Relaxed structures: HfV2C2

In HfV2C2, every Hf atom was replaced by Zr, Nb or Ta. Each began in the structure of HfV2C2, and the atoms and the lattice relaxed within its symmetry.

HfV2C2 (R-3m), relaxed in r2SCAN+SOC (our DFT code):
{"group": "R-3m", "cell": {"a": 3.049, "c": 21.555}, "sites": [["C", "6c", 0, 0, 0.4008], ["Hf", "3a", 0, 0, 0], ["V", "6c", 0, 0, 0.2185]]}

HfV2C2 (R-3m), relaxed in r2SCAN-L (VASP):
{"group": "R-3m", "cell": {"a": 3.059, "c": 21.563}, "sites": [["C", "6c", 0, 0, 0.4007], ["Hf", "3a", 0, 0, 0], ["V", "6c", 0, 0, 0.2183]]}

HfV2C2 (R-3m), relaxed in optB88-vdW (CP2K):
{"group": "R-3m", "cell": {"a": 3.062, "c": 21.468}, "sites": [["C", "6c", 0, 0, 0.4006], ["Hf", "3a", 0, 0, 0], ["V", "6c", 0, 0, 0.2182]]}

ZrV2C2 (R-3m), relaxed in r2SCAN+SOC (our DFT code):
{"group": "R-3m", "cell": {"a": 3.063, "c": 21.805}, "sites": [["C", "6c", 0, 0, 0.4027], ["V", "6c", 0, 0, 0.2183], ["Zr", "3a", 0, 0, 0]]}

ZrV2C2 (R-3m), relaxed in r2SCAN-L (VASP):
{"group": "R-3m", "cell": {"a": 3.072, "c": 21.798}, "sites": [["C", "6c", 0, 0, 0.4026], ["V", "6c", 0, 0, 0.218], ["Zr", "3a", 0, 0, 0]]}

ZrV2C2 (R-3m), relaxed in HSE06 (our DFT code):
{"group": "R-3m", "cell": {"a": 3.037, "c": 21.7}, "sites": [["C", "6c", 0, 0, 0.4031], ["V", "6c", 0, 0, 0.2179], ["Zr", "3a", 0, 0, 0]]}

ZrV2C2 (R-3m), relaxed in optB88-vdW (CP2K):
{"group": "R-3m", "cell": {"a": 3.076, "c": 21.735}, "sites": [["C", "6c", 0, 0, 0.4028], ["V", "6c", 0, 0, 0.218], ["Zr", "3a", 0, 0, 0]]}

NbV2C2 (R-3m), relaxed in r2SCAN-L (VASP):
{"group": "R-3m", "cell": {"a": 3.029, "c": 21.126}, "sites": [["C", "6c", 0, 0, 0.3994], ["Nb", "3a", 0, 0, 0], ["V", "6c", 0, 0, 0.2192]]}

NbV2C2 (R-3m), relaxed in optB88-vdW (CP2K):
{"group": "R-3m", "cell": {"a": 3.034, "c": 21.083}, "sites": [["C", "6c", 0, 0, 0.3996], ["Nb", "3a", 0, 0, 0], ["V", "6c", 0, 0, 0.2191]]}

TaV2C2 (R-3m), relaxed in r2SCAN+SOC (our DFT code):
{"group": "R-3m", "cell": {"a": 3.019, "c": 21.02}, "sites": [["C", "6c", 0, 0, 0.3984], ["Ta", "3a", 0, 0, 0], ["V", "6c", 0, 0, 0.2194]]}

TaV2C2 (R-3m), relaxed in r2SCAN-L (VASP):
{"group": "R-3m", "cell": {"a": 3.029, "c": 21.068}, "sites": [["C", "6c", 0, 0, 0.3985], ["Ta", "3a", 0, 0, 0], ["V", "6c", 0, 0, 0.2191]]}

TaV2C2 (R-3m), relaxed in optB88-vdW (CP2K):
{"group": "R-3m", "cell": {"a": 3.032, "c": 21.002}, "sites": [["C", "6c", 0, 0, 0.3982], ["Ta", "3a", 0, 0, 0], ["V", "6c", 0, 0, 0.2191]]}

TaV2C2 (R-3m), held on the lattice of HfV2C2, relaxed in r2SCAN (our DFT code):
{"group": "R-3m", "cell": {"a": 3.05, "c": 21.562}, "sites": [["C", "6c", 0, 0, 0.3977], ["Ta", "3a", 0, 0, 0], ["V", "6c", 0, 0, 0.2209]]}

TaV2C2 (R-3m), held on the lattice of HfV2C2, relaxed in PBEsol (our DFT code):
{"group": "R-3m", "cell": {"a": 3.031, "c": 21.415}, "sites": [["C", "6c", 0, 0, 0.3979], ["Ta", "3a", 0, 0, 0], ["V", "6c", 0, 0, 0.2208]]}

TaV2C2 (R-3m), held on the lattice of HfV2C2, relaxed in r2SCAN+SOC (our DFT code):
{"group": "R-3m", "cell": {"a": 3.049, "c": 21.554}, "sites": [["C", "6c", 0, 0, 0.3977], ["Ta", "3a", 0, 0, 0], ["V", "6c", 0, 0, 0.2209]]}

TaV2C2 (R-3m), held on the lattice of HfV2C2, relaxed in r2SCAN-L (VASP):
{"group": "R-3m", "cell": {"a": 3.059, "c": 21.563}, "sites": [["C", "6c", 0, 0, 0.3978], ["Ta", "3a", 0, 0, 0], ["V", "6c", 0, 0, 0.2203]]}

TaV2C2 (R-3m), held on the lattice of HfV2C2, relaxed in HSE06 (our DFT code):
{"group": "R-3m", "cell": {"a": 3.029, "c": 21.507}, "sites": [["C", "6c", 0, 0, 0.3984], ["Ta", "3a", 0, 0, 0], ["V", "6c", 0, 0, 0.2206]]}

TaV2C2 (R-3m), held on the lattice of HfV2C2, relaxed in optB88-vdW (CP2K):
{"group": "R-3m", "cell": {"a": 3.062, "c": 21.468}, "sites": [["C", "6c", 0, 0, 0.3975], ["Ta", "3a", 0, 0, 0], ["V", "6c", 0, 0, 0.2204]]}
